RbMnOF3 (Pbam)

The starting structure is that of CsVOF3 (Pbam), with V replaced by Mn, and Cs replaced by Rb.

VASP relaxed the atoms and the lattice in PBE+U, with PBE PAW potentials (O, F, Mn_pv, Rb_sv), a 520 eV cutoff, Gaussian smearing of 0.05 eV, U = 3.9 eV on Mn d and 3×2×6 k-points along the computed cell's own vectors. r2SCAN was run once at that geometry, with no U, from the same starting spins. The spins are collinear and spin–orbit coupling is left out, so no moment has an orbital part. An atom's moment is the part within a sphere round it, so the atoms' moments needn't add up to the cell's. In a test, such moments on V to Ni lay typically 0.2 to 0.4 μB from measured ordered moments. In a test, a search of spin orders like the one below ended with antiparallel spins for three in four known antiferromagnets, and with parallel ones for seven in eight ferromagnets.

Computing times, on virtual CPUs of a shared server
Method | k-points | Work | Runs | Total CPU time
PBE+U (VASP) | 3×2×6 | 1 cell of 24 atoms, relaxed | 7 | 6.9 h
r2SCAN (VASP) | 3×2×6 | 1 cell of 24 atoms, fixed geometry | 1 | 2 h
A total includes any relaxation, mostly from another method's geometry, and further runs for band edges, spin states, other properties or references, whose cells and meshes can differ.

In a metal, r2SCAN tends to overstate moments. The PBE+U formation energy is against the pure elements, each relaxed by the same method but with no U on Mn. It includes the fitted corrections of Wang et al. (2021) that the Materials Project uses: −0.687 eV for each O, −0.462 eV for each F and −1.668 eV for each Mn. In a test on known compounds, such values lay typically 0.05 eV per atom from measured enthalpies, and over 0.18 in one case of ten. It doesn't show whether the crystal is stable against other compounds.

The crystal is orthorhombic, Pbam (No. 55), with a = 7.787 Å, b = 12.232 Å, c = 4.080 Å. These and the sites are of the conventional cell, and the computed one has 24 atoms.

Element | Site | Position | Spin moment in PBE+U (μB) | Spin moment in r2SCAN (μB)
O | 4g | 0.3876, 0.0425, 0 | −0.70 | −0.37
F | 4g | 0.0391, 0.0997, 0 | 0.00 | 0.01
F | 4h | 0.3098, 0.4575, 1/2 | 0.01 | 0.00
F | 4g | 0.2145, 0.3167, 0 | 0.00 | 0.00
Mn | 4g | 0.3033, 0.4639, 0 | 3.73 | 3.32
Rb | 4h | 0.4578, 0.2145, 1/2 | 0.00 | 0.00

Property | Method and value
Net spin moment of the 24-atom cell | PBE+U gives 12.00 μB, r2SCAN gives 12.00 μB
Formation energy | PBE+U gives −2.453 eV/atom
Volume | PBE+U gives 16.19 Å³ per atom

In PBE+U the state given has antiparallel spins that don't cancel, and no gap or one of under 0.1 eV. Its spins started with sizes of 5 μB on Mn. The crystal was first relaxed from a start with parallel spins, and two other patterns of signs were then tried at that geometry. The first state is the one given. The nearest other had antiparallel spins that cancel, and lay 1 meV per atom of Mn above it. So small a difference leaves the true order open. The relaxation kept the symmetry of the atoms and their starting spins. Any distortions of under 0.02 Å were then averaged out.